Relaxed structures: In3GaAl2P6

One point defect at a time was put into In3GaAl2P6: P-on-Al antisite (site 1 of 2); Al vacancy (site 2 of 2); P vacancy (site 6 of 6). The perfect cell has 24 atoms. Its lattice was held, and the atoms relaxed.

In3GaAl2P6 (Pm), relaxed in r2SCAN (VASP):
{"group": "Pm", "cell": {"a": 5.679, "b": 4.01, "c": 12.06, "beta": 90.01}, "sites": [["Al", "1a", 0.0025, 0, 0.0071], ["Al", "1b", 0.498, 0.5, 0.4955], ["Ga", "1b", 0.5033, 0.5, 0.1646], ["In", "1a", 0.0008, 0, 0.3282], ["In", "1a", 0.9986, 0, 0.6637], ["In", "1b", 0.5006, 0.5, 0.8408], ["P", "1a", 0.2295, 0, 0.844], ["P", "1a", 0.2689, 0, 0.1581], ["P", "1a", 0.2714, 0, 0.4968], ["P", "1b", 0.7272, 0.5, 0.331], ["P", "1b", 0.7293, 0.5, 0.6582], ["P", "1b", 0.7699, 0.5, 0.012]]}

In3GaAl2P6 (Pm), relaxed in PBEsol (VASP):
{"group": "Pm", "cell": {"a": 5.659, "b": 4.001, "c": 12.029, "beta": 90.01}, "sites": [["Al", "1a", 0.4981, 0, 0.4955], ["Al", "1b", 0.0019, 0.5, 0.007], ["Ga", "1a", 0.5029, 0, 0.1648], ["In", "1a", 0.5007, 0, 0.8408], ["In", "1b", 0.0009, 0.5, 0.328], ["In", "1b", 0.9987, 0.5, 0.6637], ["P", "1a", 0.7281, 0, 0.3307], ["P", "1a", 0.7298, 0, 0.6588], ["P", "1a", 0.7688, 0, 0.0119], ["P", "1b", 0.2301, 0.5, 0.8436], ["P", "1b", 0.2696, 0.5, 0.1584], ["P", "1b", 0.2705, 0.5, 0.4967]]}

A neutral P-on-Al antisite (site 1 of 2) in In3GaAl2P6 (Pm), 24-atom cell, relaxed in r2SCAN (VASP):
24
Lattice="-5.6785 4.0098 -0.0004 5.6785 4.0098 0.0004 -0.0007 -4.0098 -12.0599" pbc="T T T"
Al -0.064 0 -11.991
P 1.308 -1.866 -11.943
P 1.308 1.866 -11.943
P -0.012 4.01 -11.925
P -1.569 0 -10.158
P 4.132 0 -10.204
Ga -2.898 2.011 -10.105
Ga 2.781 1.999 -10.105
In -0.029 0 -8.097
P -4.13 2.017 -8.072
P 1.549 1.993 -8.072
In 0.015 4.01 -8.148
Al -2.819 1.998 -6.091
Al 2.86 2.011 -6.09
P -1.537 4.01 -6.112
P -1.515 0 -6.015
P -4.119 1.975 -4.118
P 1.56 2.035 -4.118
In -0.013 4.01 -4.074
In 0.079 0 -3.995
In -2.843 1.977 -1.897
In 2.836 2.033 -1.897
P -1.341 4.01 -1.903
P 4.45 4.01 -1.766

A neutral P-on-Al antisite (site 1 of 2) in In3GaAl2P6 (Pm), 24-atom cell, relaxed in PBEsol (VASP):
24
Lattice="-5.6592 4.0013 -0.0005 5.6592 4.0013 0.0005 -0.001 -4.0013 -12.0288" pbc="T T T"
Al -0.066 0 -11.96
P 1.293 -1.888 -11.909
P 1.293 1.888 -11.909
P -0.003 4.001 -11.896
P 4.119 0 -10.188
P -1.564 0 -10.124
Ga -2.884 2.004 -10.08
Ga 2.775 1.998 -10.079
In -0.029 0 -8.073
P -4.118 2.015 -8.057
P 1.541 1.986 -8.056
In 0.017 4.001 -8.137
Al -2.807 1.993 -6.075
Al 2.852 2.008 -6.074
P -1.524 4.001 -6.104
P -1.501 0 -5.994
P -4.106 1.969 -4.1
P 1.553 2.032 -4.1
In -0.014 4.001 -4.068
In 0.079 0 -3.978
In -2.834 1.973 -1.89
In 2.825 2.028 -1.889
P -1.339 4.001 -1.905
P 4.429 4.001 -1.76

A neutral Al vacancy (site 2 of 2) in In3GaAl2P6 (Pm), 24-atom cell, spin-polarized, relaxed in r2SCAN (VASP):
23
Lattice="-5.6785 4.0098 -0.0004 5.6785 4.0098 0.0004 -0.0007 -4.0098 -12.0599" pbc="T T T"
Al -0.002 0.01 -11.965
P 1.343 2.005 -11.955
Al -0.002 4 -11.965
P 1.308 -2.005 -11.907
P -1.525 -0.003 -10.135
P 4.153 0.003 -10.135
Ga -2.844 2.005 -10.068
Ga 2.804 2.005 -10.073
P -4.209 2.005 -8.134
P 1.51 2.005 -8.059
In -0.075 0.023 -8.014
In -0.075 3.987 -8.014
P -1.594 -0.047 -5.985
Al 2.787 2.005 -6.05
P -1.594 4.057 -5.985
P -3.925 2.005 -4.351
In 0.059 -0.091 -4.072
P 1.486 2.005 -4.084
In 0.059 4.1 -4.072
In -2.831 2.005 -2.042
In 2.851 2.005 -1.921
P -1.271 4.021 -1.884
P 4.407 3.998 -1.883

A neutral Al vacancy (site 2 of 2) in In3GaAl2P6 (Pm), 24-atom cell, spin-polarized, relaxed in PBEsol (VASP) (doubtful):
23
Lattice="-5.6592 4.0013 -0.0005 5.6592 4.0013 0.0005 -0.001 -4.0013 -12.0288" pbc="T T T"
P 1.351 2.001 -11.981
Al -0.016 0.013 -11.93
Al -0.016 3.989 -11.93
P 1.303 -2.001 -11.817
P -1.537 0.008 -10.08
P 4.123 -0.008 -10.08
Ga 2.79 2.001 -10.057
Ga -2.91 2.001 -9.885
In -0.06 -0.035 -7.97
P 1.489 2.001 -8.047
In -0.06 4.037 -7.97
P -4.056 2.001 -7.767
P -1.685 0.09 -5.983
Al 2.832 2.001 -6.047
P -1.685 3.911 -5.983
P -3.79 2.001 -4.584
In 0.059 -0.119 -4.135
P 1.488 2.001 -4.08
In 0.059 4.12 -4.135
In -2.829 2.001 -2.138
In 2.816 2.001 -1.887
P -1.26 4.02 -1.925
P 4.399 3.983 -1.924

A neutral P vacancy (site 6 of 6) in In3GaAl2P6 (Pm), 24-atom cell, spin-polarized, relaxed in r2SCAN (VASP):
23
Lattice="-5.6785 4.0098 -0.0004 5.6785 4.0098 0.0004 -0.0007 -4.0098 -12.0599" pbc="T T T"
P 1.381 2.005 -11.961
P -1.412 -0.059 -10.221
P 4.266 0.059 -10.22
Ga -2.689 2.005 -10.209
Ga 2.854 2.005 -10.074
P -4.048 2.005 -8.206
In 0.039 -0.017 -8.103
In 0.039 4.026 -8.103
P 1.579 2.005 -8.038
P -1.536 -0.017 -6.084
Al -2.806 2.005 -6.14
P -1.536 4.027 -6.084
Al 2.812 2.005 -5.97
P -4.132 2.005 -4.169
In -0.022 -0.016 -4.03
In -0.022 4.026 -4.03
P 1.506 2.005 -3.929
In -2.757 2.005 -1.984
P 4.244 3.862 -1.891
P -1.435 4.158 -1.891
In 2.366 2.005 -1.331
Al -0.006 4.093 -0.068
Al -0.006 7.936 -0.068

A neutral P vacancy (site 6 of 6) in In3GaAl2P6 (Pm), 24-atom cell, spin-polarized, relaxed in PBEsol (VASP) (doubtful):
23
Lattice="-5.6592 4.0013 -0.0005 5.6592 4.0013 0.0005 -0.001 -4.0013 -12.0288" pbc="T T T"
P 1.374 2.001 -11.927
P -1.418 -0.07 -10.189
P 4.241 0.07 -10.188
Ga -2.682 2.001 -10.236
Ga 2.838 2.001 -10.036
P -4.031 2.001 -8.217
In 0.037 -0.023 -8.084
In 0.037 4.024 -8.084
P 1.563 2.001 -8.008
P -1.527 -0.017 -6.068
Al -2.799 2.001 -6.142
P -1.527 4.018 -6.068
Al 2.799 2.001 -5.94
P -4.12 2.001 -4.16
In -0.016 -0.012 -4.024
In -0.016 4.013 -4.024
P 1.513 2.001 -3.88
In -2.752 2.001 -1.979
P 4.226 3.852 -1.893
P -1.433 4.15 -1.893
In 2.387 2.001 -1.3
Al -0.007 4.061 -0.06
Al -0.007 7.943 -0.06
